Relaxed structures: Rb2MnI4

Biaxial strain was applied to Rb2MnI4 in the (001) plane. Positive strain is tensile. The atoms and the rest of the lattice relaxed, so that the only stress is the imposed one.

Rb2MnI4 (I4/mmm), -0.75% biaxial strain in the (001) plane, spin-polarized, relaxed in HSE06:
{"group": "I4/mmm", "cell": {"a": 5.796, "c": 18.278}, "sites": [["I", "4c", 0, 0.5, 0], ["I", "4e", 0, 0, 0.1588], ["Mn", "2a", 0, 0, 0], ["Rb", "4e", 0, 0, 0.361]]}

Rb2MnI4 (I4/mmm), -0.75% biaxial strain in the (001) plane, spin-polarized, relaxed in PBEsol:
{"group": "I4/mmm", "cell": {"a": 5.624, "c": 17.939}, "sites": [["I", "4c", 0, 0.5, 0], ["I", "4e", 0, 0, 0.1587], ["Mn", "2a", 0, 0, 0], ["Rb", "4e", 0, 0, 0.3609]]}

Rb2MnI4 (I4/mmm), -0.75% biaxial strain in the (001) plane, spin-polarized, relaxed in r2SCAN:
{"group": "I4/mmm", "cell": {"a": 5.741, "c": 18.263}, "sites": [["I", "4c", 0, 0.5, 0], ["I", "4e", 0, 0, 0.1597], ["Mn", "2a", 0, 0, 0], ["Rb", "4e", 0, 0, 0.3608]]}

Rb2MnI4 (I4/mmm), -1.5% biaxial strain in the (001) plane, spin-polarized, relaxed in HSE06:
{"group": "I4/mmm", "cell": {"a": 5.753, "c": 18.379}, "sites": [["I", "4c", 0, 0.5, 0], ["I", "4e", 0, 0, 0.1588], ["Mn", "2a", 0, 0, 0], ["Rb", "4e", 0, 0, 0.3602]]}

Rb2MnI4 (I4/mmm), -1.5% biaxial strain in the (001) plane, spin-polarized, relaxed in PBEsol:
{"group": "I4/mmm", "cell": {"a": 5.581, "c": 18.034}, "sites": [["I", "4c", 0, 0.5, 0], ["I", "4e", 0, 0, 0.1588], ["Mn", "2a", 0, 0, 0], ["Rb", "4e", 0, 0, 0.3601]]}

Rb2MnI4 (I4/mmm), -1.5% biaxial strain in the (001) plane, spin-polarized, relaxed in r2SCAN:
{"group": "I4/mmm", "cell": {"a": 5.698, "c": 18.361}, "sites": [["I", "4c", 0, 0.5, 0], ["I", "4e", 0, 0, 0.1598], ["Mn", "2a", 0, 0, 0], ["Rb", "4e", 0, 0, 0.3601]]}

Rb2MnI4 (I4/mmm), -2.25% biaxial strain in the (001) plane, spin-polarized, relaxed in HSE06:
{"group": "I4/mmm", "cell": {"a": 5.709, "c": 18.482}, "sites": [["I", "4c", 0, 0.5, 0], ["I", "4e", 0, 0, 0.1589], ["Mn", "2a", 0, 0, 0], ["Rb", "4e", 0, 0, 0.3594]]}

Rb2MnI4 (I4/mmm), -2.25% biaxial strain in the (001) plane, spin-polarized, relaxed in PBEsol:
{"group": "I4/mmm", "cell": {"a": 5.539, "c": 18.131}, "sites": [["I", "4c", 0, 0.5, 0], ["I", "4e", 0, 0, 0.159], ["Mn", "2a", 0, 0, 0], ["Rb", "4e", 0, 0, 0.3594]]}

Rb2MnI4 (I4/mmm), -2.25% biaxial strain in the (001) plane, spin-polarized, relaxed in r2SCAN:
{"group": "I4/mmm", "cell": {"a": 5.654, "c": 18.462}, "sites": [["I", "4c", 0, 0.5, 0], ["I", "4e", 0, 0, 0.16], ["Mn", "2a", 0, 0, 0], ["Rb", "4e", 0, 0, 0.3593]]}

Rb2MnI4 (I4/mmm), -2.25% biaxial strain in the (001) plane, other dimensions held, spin-polarized, relaxed in HSE06:
{"group": "I4/mmm", "cell": {"a": 5.709, "c": 18.182}, "sites": [["I", "4c", 0, 0.5, 0], ["I", "4e", 0, 0, 0.1602], ["Mn", "2a", 0, 0, 0], ["Rb", "4e", 0, 0, 0.3599]]}

Rb2MnI4 (I4/mmm), -2.25% biaxial strain in the (001) plane, other dimensions held, spin-polarized, relaxed in PBEsol:
{"group": "I4/mmm", "cell": {"a": 5.539, "c": 17.846}, "sites": [["I", "4c", 0, 0.5, 0], ["I", "4e", 0, 0, 0.1602], ["Mn", "2a", 0, 0, 0], ["Rb", "4e", 0, 0, 0.3599]]}

Rb2MnI4 (I4/mmm), -2.25% biaxial strain in the (001) plane, other dimensions held, spin-polarized, relaxed in r2SCAN:
{"group": "I4/mmm", "cell": {"a": 5.654, "c": 18.166}, "sites": [["I", "4c", 0, 0.5, 0], ["I", "4e", 0, 0, 0.1611], ["Mn", "2a", 0, 0, 0], ["Rb", "4e", 0, 0, 0.3599]]}
